Tetragonal NbZrSe4 from first principles

This crystal was derived from HfZrO4 (I-4m2; itself made from ZrO2 by substitution) by replacing O by Se, then replacing Hf by Nb.

How was it computed?
We optimised the atoms and lattice with plane-wave PBEsol in GPAW, keeping the symmetry. For comparison we relaxed it with the machine-learned potential MACE-MPA-0, r2SCAN (VASP) and PBE (VASP).

Computing times, on virtual CPUs of a shared server
Method | k-points | One run
PBEsol (GPAW) | 7×7×7 | 2.6 min on 2 CPUs
PBE (VASP) | 7×7×7 | not given
r2SCAN (VASP) | 7×7×7 | not given
MACE-MPA-0 | n/a | under 1 s on 1 CPU
One run is the wall time to compute the 6-atom cell from scratch, at fixed geometry with those k-points, plus any analysis of its bands, orbitals and charges, which differs between methods.

The density of states is a broadened average over interpolated bands, and can be 20% or more from the value at the Fermi level itself.

Where are the atoms?
The crystal is tetragonal (I-4m2). Its primitive cell in extended XYZ format, in Å:
6
Lattice="5.1713 0 0 0 5.1713 0 -2.5856 2.5856 5.0627" pbc="T T T"
Se 2.586 2.586 2.447
Se 0 5.171 2.615
Se 2.586 5.171 0.139
Se 2.586 5.171 4.924
Zr 0 2.586 2.531
Nb 0 0 0

What does the calculation predict?
Property | Method and value
Formation energy (eV/atom) | PBEsol gives −0.896, MACE-MPA-0 gives −0.863, r2SCAN gives −1.035, PBE gives −0.872
Volume per atom (Å³) | PBEsol gives 22.56, MACE-MPA-0 gives 25.73, r2SCAN gives 24.32, PBE gives 24.14
Density of states at E_F (states/eV per atom) | PBEsol gives 0.39, r2SCAN gives 0.49, PBE gives 0.47
Highest phonon at Γ (cm⁻¹) | PBEsol gives 246, MACE-MPA-0 gives 151

It has no band gap in PBEsol, and the states at the Fermi level are mainly Nb d and Se p.

What is known of its stability?
At 0 K, PBEsol finds no imaginary vibration at the zone centre, though MACE-MPA-0 finds it unstable, with imaginary vibration at the zone centre (down to 84i cm⁻¹).